RbSiO (I4/mmm)

RbSiO was built from RbCO (I4/mmm) by replacing C by Si.

Method
r2SCAN: meta-GGA DFT (VASP), gave the structure
PBEsol: plane-wave DFT (VASP), relaxed for itself
LDA: plane-wave DFT (GPAW), relaxed for itself

Computing times, on virtual CPUs of a shared Intel Xeon server
Method | k-points | One run
r2SCAN (VASP) | 10×10×10 | not given
PBEsol (VASP) | 10×10×10 | not given
LDA (GPAW) | 10×10×10 | 5.6 min on 8 CPUs
HSE06 (VASP) | 6×6×6 | not given
One run is the wall time to compute the 6-atom cell from scratch, at fixed geometry with those k-points, plus any analysis of its bands, orbitals and charges, which differs between methods.

The cell's proportions changed by 40% as it relaxed. A machine-learned potential finds that this structure, once disturbed, distorts and gains at least 359 meV per atom. Optical values are for the mean permittivity over polarisations, from direct transitions, broadened by 0.1 eV or more, and lack excitons, local fields and phonons. They have a k-mesh of their own (16×16×16), which can leave them a few per cent off. Free electrons have Gaussian fillings of 0.2 eV here, and an assumed damping of 0.1 eV. In tests on known metals, the reflectance of orange or red light was typically 5 points off, but up to 30 in coloured ones such as copper and gold. In tests on known crystals, the index and extinction at 193 nm were typically 0.1 off, and at times 0.6. The density of states is a broadened average over interpolated bands, and can be 20% or more from the value at the Fermi level itself.

Structure
The crystal is tetragonal (I4/mmm). Its primitive cell in JSON:
{"lattice_angstrom": [[0.0, -4.1528, 0.0], [-4.1528, 0.0, 0.0], [2.0764, -2.0764, -9.1008]], "species": ["Si", "Si", "O", "O", "Rb", "Rb"], "fractional": [[0.426, 0.574, 0.1481], [0.574, 0.426, 0.8519], [0.3374, 0.6626, 0.3251], [0.6626, 0.3374, 0.6749], [0.1775, 0.8225, 0.645], [0.8225, 0.1775, 0.355]]}

Properties
Formation energy (eV/atom): r2SCAN gives −1.011, PBEsol gives −0.962, LDA gives −1.084
Volume per atom (Å³): r2SCAN gives 26.16, PBEsol gives 25.26, LDA gives 23.52
Reflectance at 589 nm (%): r2SCAN gives 46.1, PBEsol gives 48.4
Refractive index at 589 nm: r2SCAN gives 2.29, PBEsol gives 2.03
Extinction coefficient at 193 nm: r2SCAN gives 0.68, PBEsol gives 0.40
Density of states at E_F (states/eV per atom): r2SCAN gives 0.20, PBEsol gives 0.20, LDA gives 0.18

It has no band gap in r2SCAN, and the states at the Fermi level are mainly Si p.